Relaxed structures: YSc3O6

One point defect at a time was put into YSc3O6: Y-on-Sc antisite (site 3 of 3); Y vacancy. The perfect cell has 40 atoms. Its lattice was held, and the atoms relaxed.

A neutral Y-on-Sc antisite (site 3 of 3) in YSc3O6 (R3), 40-atom cell, relaxed in PBEsol (VASP):
{"group": "R3", "cell": {"a": 10.961, "c": 14.444}, "sites": [["O", "9b", 0.0067, 0.6554, 0.4097], ["O", "9b", 0.0068, 0.1583, 0.4029], ["O", "9b", 0.0115, 0.1876, 0.7431], ["O", "9b", 0.032, 0.3551, 0.9261], ["O", "9b", 0.0363, 0.8588, 0.928], ["O", "9b", 0.1431, 0.6789, 0.9273], ["O", "9b", 0.1568, 0.1366, 0.6005], ["O", "9b", 0.1766, 0.4891, 0.7423], ["Sc", "3a", 0, 0, 0.0043], ["Sc", "3a", 0, 0, 0.7071], ["Sc", "9b", 0.0005, 0.4998, 0.4988], ["Sc", "9b", 0.0018, 0.5008, 0.7009], ["Sc", "9b", 0.1665, 0.8331, 0.337], ["Y", "3a", 0, 0, 0.279], ["Y", "3a", 0, 0, 0.4979], ["Y", "9b", 0.168, 0.8314, 0.6206]]}

A neutral Y vacancy in YSc3O6 (R3), 40-atom cell, spin-polarized, relaxed in PBEsol (VASP):
{"group": "R3", "cell": {"a": 10.961, "c": 14.444}, "sites": [["O", "9b", 0.0069, 0.6538, 0.4077], ["O", "9b", 0.0138, 0.176, 0.4263], ["O", "9b", 0.0147, 0.1879, 0.7401], ["O", "9b", 0.0329, 0.8552, 0.9232], ["O", "9b", 0.0385, 0.3588, 0.9295], ["O", "9b", 0.1229, 0.6813, 0.9301], ["O", "9b", 0.1555, 0.1276, 0.5951], ["O", "9b", 0.1755, 0.4872, 0.7361], ["Sc", "3a", 0, 0, 0.0045], ["Sc", "3a", 0, 0, 0.4898], ["Sc", "3a", 0, 0, 0.6994], ["Sc", "9b", 0.0031, 0.499, 0.0071], ["Sc", "9b", 0.1641, 0.3366, 0.8287], ["Sc", "9b", 0.165, 0.3373, 0.0372], ["Y", "9b", 0.0054, 0.5034, 0.2792]]}
